Relaxed structures: PbSnF4

In PbSnF4, every F atom was replaced by H, Cl or Br. Each began in the structure of PbSnF4, and the atoms and the lattice relaxed within its symmetry.

PbSnF4 (P4/nmm), unstable to distortion according to a learned potential, relaxed in r2SCAN+rVV10:
{"group": "P4/nmm", "origin": 2, "cell": {"a": 4.263, "c": 10.315}, "sites": [["F", "2b", 0.25, 0.75, 0.5], ["F", "2c", 0.25, 0.25, 0.329], ["F", "4f", 0.25, 0.75, 0.1922], ["Pb", "2c", 0.25, 0.25, 0.625], ["Sn", "2c", 0.25, 0.25, 0.1267]]}

PbSnF4 (P4/nmm), unstable to distortion according to a learned potential, relaxed in rVV10:
{"group": "P4/nmm", "origin": 2, "cell": {"a": 4.405, "c": 10.146}, "sites": [["F", "2b", 0.25, 0.75, 0.5], ["F", "2c", 0.25, 0.25, 0.3356], ["F", "4f", 0.25, 0.75, 0.1894], ["Pb", "2c", 0.25, 0.25, 0.6221], ["Sn", "2c", 0.25, 0.25, 0.1267]]}

PbSnH4 (P4/nmm), unstable to distortion according to a learned potential, relaxed in rVV10:
{"group": "P4/nmm", "origin": 2, "cell": {"a": 4.235, "c": 9.433}, "sites": [["H", "2b", 0.25, 0.75, 0.5], ["H", "2c", 0.25, 0.25, 0.3359], ["H", "4f", 0.25, 0.75, 0.182], ["Pb", "2c", 0.25, 0.25, 0.6201], ["Sn", "2c", 0.25, 0.25, 0.1372]]}

PbSnCl4 (P4/nmm), unstable to distortion according to a learned potential, relaxed in rVV10:
{"group": "P4/nmm", "origin": 2, "cell": {"a": 5.407, "c": 10.981}, "sites": [["Cl", "2b", 0.25, 0.75, 0.5], ["Cl", "2c", 0.25, 0.25, 0.3349], ["Cl", "4f", 0.25, 0.75, 0.1626], ["Pb", "2c", 0.25, 0.25, 0.6245], ["Sn", "2c", 0.25, 0.25, 0.0982]]}
